Computed properties of VMoB2 (Pmc21)

VMoB2 was built from VB (Pnma) by replacing 50% of the V by Mo in an ordered pattern.

How was it computed?
r2SCAN: meta-GGA DFT (our DFT code), gave the structure
HSE06: hybrid DFT (our DFT code), relaxed for itself
RPA@r2SCAN: random-phase approximation (VASP), at the r2SCAN geometry
SevenNet-0: machine-learned potential, relaxed for itself

Computing times, on virtual CPUs of a shared AMD EPYC server
Method | k-points | One run
r2SCAN (our DFT code) | 7×13×9 | 88 s on 1 CPU
r2SCAN (VASP) | 7×13×9 | not given
r2SCAN+SOC (our DFT code) | 7×13×9 | 88 s on 2 CPUs
SCAN+rVV10 (VASP) | 7×13×9 | not given
HSE06 (our DFT code) | 6×11×7 | 59 s on 4 CPUs
RPA@r2SCAN (VASP) | n/a | not given
SevenNet-0 | n/a | under 1 s on 1 CPU
One run is the wall time to compute the 8-atom cell from scratch, at fixed geometry with those k-points, plus any analysis of its bands, orbitals and charges, which differs between methods. The RPA's time for a cell covers about twenty starts of its program, on the primitive cell and several k-meshes, which count as one run.

The RPA's numerical error is about 5 meV per atom in a crystal with a clear gap and 15 in one without, or at times three times that, so it doesn't resolve smaller differences. HSE06 tends to make a metal's bands too wide and its moments too large, so a GGA is often nearer to measurement. The density of states is a broadened average over interpolated bands, and can be 20% or more from the value at the Fermi level itself.

What does the calculation predict?
Property | r2SCAN | HSE06 | RPA@r2SCAN | SevenNet-0
Formation energy (eV/atom) | −0.722 | −0.774 | −0.676 | −0.702
Volume per atom (Å³) | 9.68 | 9.52 | n/a | 9.82
Bulk modulus (GPa) | 307 | 323 | n/a | 287
Density of states within 0.4 eV of E_F (states/eV per atom) | 0.45 | 0.35 | n/a | n/a
Shear modulus (GPa) | 212 | 229 | n/a | 88
Debye temperature from elasticity (K) | 838 | 867 | n/a | 550

It has no band gap in r2SCAN, and the states at the Fermi level are mainly V d and Mo d. It has none in HSE06 either.

What is known of its stability?
At 0 K, PBEsol in our DFT code finds no imaginary vibration at the zone centre. Its r2SCAN energy of mixing from VB and MoB in the Pnma structure is −25 meV/atom. In RPA@r2SCAN (VASP), at the r2SCAN geometry, this crystal's energy of mixing from VB and MoB in the Pnma structure is −22.3 meV/atom.

Where are the atoms?
{"space_group": "Pmc21 (No. 26)", "abc_angstrom": [3.034, 4.418, 5.775], "angles": [90, 90, 90], "sites": [["B", "2a", 0, 0.3443, 0.0325], ["B", "2b", 0.5, 0.1353, 0.9643], ["V", "2a", 0, 0.1287, 0.6765], ["Mo", "2b", 0.5, 0.3692, 0.3268]]}